Relaxed structures: BiGaO3

Biaxial strain was applied to BiGaO3 in the (0001) plane. Positive strain is tensile. The atoms and the rest of the lattice relaxed, so that the only stress is the imposed one.

BiGaO3 (R3c), -0.75% biaxial strain in the (0001) plane, relaxed in PBEsol (VASP):
{"group": "R3c", "cell": {"a": 5.483, "c": 13.74}, "sites": [["Bi", "6a", 0, 0, 0.4949], ["Ga", "6a", 0, 0, 0.2205], ["O", "18b", 0.1103, 0.3505, 0.2872]]}

BiGaO3 (R3c), -1.5% biaxial strain in the (0001) plane, relaxed in PBEsol (VASP):
{"group": "R3c", "cell": {"a": 5.442, "c": 13.809}, "sites": [["Bi", "6a", 0, 0, 0.4948], ["Ga", "6a", 0, 0, 0.2199], ["O", "18b", 0.111, 0.35, 0.2874]]}

BiGaO3 (R3c), -2.25% biaxial strain in the (0001) plane, relaxed in PBEsol (VASP):
{"group": "R3c", "cell": {"a": 5.4, "c": 13.881}, "sites": [["Bi", "6a", 0, 0, 0.4948], ["Ga", "6a", 0, 0, 0.2194], ["O", "18b", 0.1118, 0.3495, 0.2876]]}

BiGaO3 (R3c), -2.25% biaxial strain in the (0001) plane, other dimensions held, relaxed in PBEsol (VASP):
{"group": "R3c", "cell": {"a": 5.4, "c": 13.673}, "sites": [["Bi", "6a", 0, 0, 0.4927], ["Ga", "6a", 0, 0, 0.2197], ["O", "18b", 0.1109, 0.3496, 0.2882]]}
